Computed properties of TaWMoSi6 (I4mm)

The starting structure is that of WSi2 (I4/mmm), with 1/3 of the W replaced by Ta and 1/3 of the W replaced by Mo in one ordered arrangement.

r2SCAN: meta-GGA DFT (our DFT code), gave the structure
PBEsol: plane-wave DFT (our DFT code), relaxed for itself
PET-MAD-S 1.6: machine-learned potential, relaxed for itself

Computing times, on virtual CPUs of a shared Intel Xeon server
Method | k-points | One run
r2SCAN (our DFT code) | 9×9×9 | 2.7 min on 1 CPU
r2SCAN (VASP) | 9×9×9 | not given
PBEsol (our DFT code) | 9×9×9 | 93 s on 1 CPU
MS-B86bl (VASP) | 9×9×9 | not given
r2SCAN+SOC (our DFT code) | 9×9×9 | 6 min on 1 CPU
HSE06 (our DFT code) | 9×9×9 | 2.1 min on 8 CPUs
PET-MAD-S 1.6 | n/a | under 1 s on 1 CPU
One run is the wall time to compute the 9-atom cell from scratch, at fixed geometry with those k-points, plus any analysis of its bands, orbitals and charges, which differs between methods.

The density of states is a broadened average over interpolated bands, and can be 20% or more from the value at the Fermi level itself.

data_TaWMoSi6
_symmetry_space_group_name_H-M 'I4mm'
_symmetry_Int_Tables_number 107
_cell_length_a 3.224
_cell_length_b 3.224
_cell_length_c 23.798
_cell_angle_alpha 90
_cell_angle_beta 90
_cell_angle_gamma 90
loop_
_atom_site_label
_atom_site_fract_x
_atom_site_fract_y
_atom_site_fract_z
Si1 0 0 0.1134
Si2 0 0 0.2218
Si3 0 0 0.7778
Si4 0 0 0.8869
Si5 0 0 0.4427
Si6 0 0 0.5574
Mo1 0 0 0.6682
Ta1 0 0 0.9999
W1 0 0 0.3319

At 0 K, PBEsol finds no imaginary vibration at the zone centre.

Property | r2SCAN | PBEsol | PET-MAD-S 1.6
Formation energy (eV/atom) | −0.382 | −0.518 | −0.389
Volume per atom (Å³) | 13.74 | 13.66 | 13.61
Bulk modulus (GPa) | n/a | 214 | 184
Density of states at E_F (states/eV per atom) | 0.19 | 0.20 | n/a
Shear modulus (GPa) | n/a | 177 | 165
Debye temperature from elasticity (K) | n/a | 627 | 603
Highest phonon at Γ (cm⁻¹) | n/a | 428 | 430

It has no band gap in r2SCAN, and the states at the Fermi level are mainly Ta d, Mo d and W d. It has none in HSE06 either.